Ca4CuAg (P4/mmm)

This crystal was modelled from Ca4AuAg (P4/mmm) by replacing Au by Cu.

The geometry is from PBEsol (our DFT code, 420 eV cutoff) under symmetry constraints. Values from the machine-learned potential PET-MAD-S 1.6 follow a separate relaxation.

Computing times, on virtual CPUs of a shared Intel Xeon server
Method | k-points | One run
PBEsol (our DFT code) | 7×7×5 | 40 s on 1 CPU
r2SCAN (our DFT code) | 7×7×5 | 70 s on 1 CPU
HSE06 (our DFT code) | 6×6×4 | 69 s on 4 CPUs
PET-MAD-S 1.6 | n/a | under 1 s on 1 CPU
One run is the wall time to compute the 6-atom cell from scratch, at fixed geometry with those k-points, plus any analysis of its bands, orbitals and charges, which differs between methods.

The plasma energy is the unscreened one, from the bands' slopes on the Fermi surface, which was sampled on a fine grid of its own, and not on the k-mesh. It is not the plasmon's energy, which is shifted by transitions between bands. Among metals that have been measured, Drude fits to optical data mostly come within 10% of such values for simple and noble metals. They are up to about 40% lower for transition metals and their compounds, and lower still for strongly correlated ones. The mean over directions is a root mean square. The product ρλ of resistivity and mean free path follows from the Fermi surface alone, which was sampled on a fine grid of its own, and not on the k-mesh. It assumes one mean free path λ for all electrons, and gives neither ρ nor λ by itself. The smaller it is, the less resistivity a thin film's or wire's surfaces add. As a guide to real films it is rough: among metals that have been measured, fits to resistivity against thickness match it for some, and are larger for most, at times tenfold. The mean over directions is a harmonic one.

{"space_group": "P4/mmm (No. 123)", "abc_angstrom": [5.058, 5.058, 7.175], "angles": [90, 90, 90], "sites": [["Ca", "4i", 0, 0.5, 0.2561], ["Ag", "1a", 0, 0, 0], ["Cu", "1d", 0.5, 0.5, 0.5]]}

At 0 K, PBEsol finds an imaginary vibration in a supercell of 48 atoms, which may only come from too few k-points.

Property | PBEsol | PET-MAD-S 1.6
Formation energy (eV/atom) | −0.028 | −0.031
Volume per atom (Å³) | 30.59 | 31.50
Drude plasma energy (mean over directions), in eV | 3.70 | n/a
Resistivity times mean free path, ρλ (mean over directions), in 10⁻¹⁶ Ω m² | 17.9 | n/a

It has no band gap in PBEsol. It has none in HSE06 either. BLYP in the program VASP disagrees on the formation energy, giving −0.254 eV/atom.